Relaxed structures: Mo2SeTe3

Hydrostatic pressure was applied to Mo2SeTe3. The atoms and the lattice relaxed at each pressure.

Mo2SeTe3 (P3m1), at 1 GPa, relaxed in rev-vdW-DF2 (VASP):
{"group": "P3m1", "cell": {"a": 3.46, "c": 13.587}, "sites": [["Mo", "1a", 0, 0, 0.2544], ["Mo", "1c", "2/3", "1/3", 0.7393], ["Se", "1a", 0, 0, 0.6212], ["Te", "1a", 0, 0, 0.8758], ["Te", "1c", "2/3", "1/3", 0.1192], ["Te", "1c", "2/3", "1/3", 0.39]]}

Mo2SeTe3 (P3m1), at 2 GPa, relaxed in rev-vdW-DF2 (VASP):
{"group": "P3m1", "cell": {"a": 3.446, "c": 13.436}, "sites": [["Mo", "1a", 0, 0, 0.2545], ["Mo", "1c", "2/3", "1/3", 0.7392], ["Se", "1a", 0, 0, 0.6196], ["Te", "1a", 0, 0, 0.8774], ["Te", "1c", "2/3", "1/3", 0.1176], ["Te", "1c", "2/3", "1/3", 0.3917]]}

Mo2SeTe3 (P3m1), at 4 GPa, relaxed in rev-vdW-DF2 (VASP):
{"group": "P3m1", "cell": {"a": 3.419, "c": 13.219}, "sites": [["Mo", "1a", 0, 0, 0.2544], ["Mo", "1c", "2/3", "1/3", 0.7392], ["Se", "1a", 0, 0, 0.6174], ["Te", "1a", 0, 0, 0.8798], ["Te", "1c", "2/3", "1/3", 0.115], ["Te", "1c", "2/3", "1/3", 0.3942]]}
